Relaxed structures: LaTaSi3

In LaTaSi3, every Ta atom was replaced by Ti, Zr or Nb. Each began in the structure of LaTaSi3, and the atoms and the lattice relaxed within its symmetry.

LaTaSi3 (P63/mmc), relaxed in LDA (VASP):
{"group": "P6_3/mmc", "cell": {"a": 6.149, "c": 5.69}, "sites": [["La", "2d", "1/3", "2/3", 0.75], ["Si", "6h", 0.2031, 0.4063, 0.25], ["Ta", "2a", 0, 0, 0]]}

LaTiSi3 (P63/mmc), relaxed in PBEsol (our DFT code):
{"group": "P6_3/mmc", "cell": {"a": 6.11, "c": 5.768}, "sites": [["La", "2d", "1/3", "2/3", 0.75], ["Si", "6h", 0.2008, 0.4015, 0.25], ["Ti", "2a", 0, 0, 0]]}

LaTiSi3 (P63/mmc), relaxed in LDA (VASP):
{"group": "P6_3/mmc", "cell": {"a": 6.078, "c": 5.73}, "sites": [["La", "2d", "1/3", "2/3", 0.75], ["Si", "6h", 0.2005, 0.4009, 0.25], ["Ti", "2a", 0, 0, 0]]}

LaZrSi3 (P63/mmc), relaxed in PBEsol (our DFT code):
{"group": "P6_3/mmc", "cell": {"a": 6.264, "c": 6.038}, "sites": [["La", "2d", "1/3", "2/3", 0.75], ["Si", "6h", 0.206, 0.412, 0.25], ["Zr", "2a", 0, 0, 0]]}

LaZrSi3 (P63/mmc), relaxed in LDA (VASP):
{"group": "P6_3/mmc", "cell": {"a": 6.235, "c": 6.002}, "sites": [["La", "2d", "1/3", "2/3", 0.75], ["Si", "6h", 0.2059, 0.4119, 0.25], ["Zr", "2a", 0, 0, 0]]}

LaNbSi3 (P63/mmc), relaxed in LDA (VASP):
{"group": "P6_3/mmc", "cell": {"a": 6.157, "c": 5.718}, "sites": [["La", "2d", "1/3", "2/3", 0.75], ["Nb", "2a", 0, 0, 0], ["Si", "6h", 0.2035, 0.407, 0.25]]}

LaZrSi3 (P63/mmc), held on the lattice of LaTaSi3, relaxed in r2SCAN (our DFT code):
{"group": "P6_3/mmc", "cell": {"a": 6.21, "c": 5.804}, "sites": [["La", "2d", "1/3", "2/3", 0.75], ["Si", "6h", 0.2073, 0.4145, 0.25], ["Zr", "2a", 0, 0, 0]]}

LaZrSi3 (P63/mmc), held on the lattice of LaTaSi3, relaxed in PBEsol (our DFT code):
{"group": "P6_3/mmc", "cell": {"a": 6.176, "c": 5.719}, "sites": [["La", "2d", "1/3", "2/3", 0.75], ["Si", "6h", 0.2063, 0.4126, 0.25], ["Zr", "2a", 0, 0, 0]]}

LaZrSi3 (P63/mmc), held on the lattice of LaTaSi3, relaxed in LDA (VASP):
{"group": "P6_3/mmc", "cell": {"a": 6.15, "c": 5.689}, "sites": [["La", "2d", "1/3", "2/3", 0.75], ["Si", "6h", 0.2062, 0.4124, 0.25], ["Zr", "2a", 0, 0, 0]]}
